Orthorhombic Mn3PtNi2 from first principles

This crystal was built from Fe3PtNi2 (Pmma; itself made from NiFe by substitution) by replacing Fe by Mn.

The geometry is from PBEsol (our DFT code, 420 eV cutoff) under symmetry constraints. Single-point runs followed with the hybrid HSE06 (our DFT code) and rev-vdW-DF2+SOC (VASP).

Computing times, on virtual CPUs of a shared Intel Xeon server
Method | k-points | One run
PBEsol (our DFT code) | 9×9×3 | 2.3 min on 4 CPUs
rev-vdW-DF2+SOC (VASP) | 9×9×3 | not given
rSCAN (VASP) | 9×9×3 | not given
TM (VASP) | 9×9×3 | not given
HSE06 (our DFT code) | 9×9×3 | 13 min on 16 CPUs
HSEsol (our DFT code) | 9×9×3 | 10 min on 16 CPUs
PBEsol+DMFT (w2dynamics) | 10×10×4 | not given
One run is the wall time to compute the 12-atom cell from scratch, at fixed geometry with those k-points, plus any analysis of its bands, orbitals and charges, which differs between methods. DMFT's k-points and times are for primitive cells, which can have fewer atoms, and one run covers its bands and all the iterations of its loop.

The cell's proportions changed by 24% as it relaxed. The formation energy's elemental references include antiferromagnetic fcc Mn. HSE06 tends to make a metal's bands too wide and its moments too large, so a GGA is often nearer to measurement. The density of states is a broadened average over interpolated bands, and can be 20% or more from the value at the Fermi level itself. Bulk Mn3PtNi2 was computed with parallel spins. At its relaxed geometry under PBEsol, the lower of two antiparallel starts ends within 15 meV per magnetic atom, so the true order is left open.

Method | Formation energy (eV/atom) | Spin moment per atom (μB) | Volume per atom (Å³) | Density of states within 0.4 eV of E_F (states/eV per atom)
PBEsol | −0.019 | 2.14 | 12.76 | 0.74
HSE06 | n/a | 2.34 | n/a | 0.26
rev-vdW-DF2+SOC | n/a | 2.12 | n/a | 0.80

It has no band gap in PBEsol, and the states at the Fermi level are mainly Mn d and Ni d. It has none in HSE06 or HSEsol either. All-electron LDA in the program FLEUR disagrees on the density of states within 0.4 eV of E_F, giving 1.01 states/eV per atom. The machine-learned potential SevenNet-0 has no result, as it relaxes the crystal to another structure. Dynamical mean-field theory (PBEsol+DMFT in w2dynamics; U = 6 eV and J = 0.76 eV on Mn d; U = 8.5 eV and J = 0.93 eV on Ni d) describes the paramagnet at 600 K. Such results depend on U and J. The paramagnet is a bad metal, in which d electrons of Mn scatter too strongly to form quasiparticles, so it has no mass enhancement. It has unscreened d moments of up to 3.7 μB.

The crystal is orthorhombic (Pmma). Its primitive cell in POSCAR format:
Mn3PtNi2
1.0
3.9825 0 0
0 3.2531 0
0 0 11.8219
Mn Ni Pt
6 4 2
Direct
0.75 0 0.9202
0.25 0 0.0798
0.75 0 0.2366
0.25 0 0.4064
0.75 0 0.5936
0.25 0 0.7634
0.75 0.5 0.0795
0.25 0.5 0.242
0.75 0.5 0.758
0.25 0.5 0.9205
0.75 0.5 0.4113
0.25 0.5 0.5887